Crystal record: Mo3NbS5Se3 (P3m1)

This crystal was derived from W3VS5Se3 (P3m1; itself made from WS2 by substitution) by replacing V by Nb, then replacing W by Mo.

Method
VASP relaxed the cell in r2SCAN+D3(BJ), with PBE PAW potentials (S, Se, Nb_sv, Mo_sv), a 450 eV cutoff, Gaussian smearing of 0.1 eV.

Computing times, on virtual CPUs of a shared Intel Xeon server
Method | k-points | One run
r2SCAN+D3(BJ) (VASP) | 12×12×2 | 6.1 min on 6 CPUs
r2SCAN (VASP) | 12×12×2 | 43 min on 2 CPUs
One run is the wall time to compute the 12-atom cell from scratch, at fixed geometry with those k-points, plus any analysis of its bands, orbitals and charges, which differs between methods.

The formation energy's elemental references include the S8 molecule. The density of states is a broadened average over interpolated bands, and can be 20% or more from the value at the Fermi level itself.

Structure
data_Mo3NbS5Se3
_symmetry_space_group_name_H-M 'P3m1'
_symmetry_Int_Tables_number 156
_cell_length_a 3.256
_cell_length_b 3.256
_cell_length_c 25.048
_cell_angle_alpha 90
_cell_angle_beta 90
_cell_angle_gamma 120
loop_
_atom_site_label
_atom_site_fract_x
_atom_site_fract_y
_atom_site_fract_z
S1 0 0 0.4465
S2 0 0 0.8089
S3 0.3333 0.6667 0.5659
S4 0 0 0.9308
S5 0.3333 0.6667 0.6877
Nb1 0.3333 0.6667 0.3846
Se1 0 0 0.3146
Se2 0.3333 0.6667 0.0547
Se3 0.3333 0.6667 0.1882
Mo1 0 0 0.1214
Mo2 0 0 0.6268
Mo3 0.3333 0.6667 0.8698

Properties
Property | r2SCAN+D3(BJ)
Formation energy (eV/atom) | −0.971
Volume per atom (Å³) | 19.16
Density of states within 0.4 eV of E_F (states/eV per atom) | 0.23

It has no band gap in r2SCAN+D3(BJ).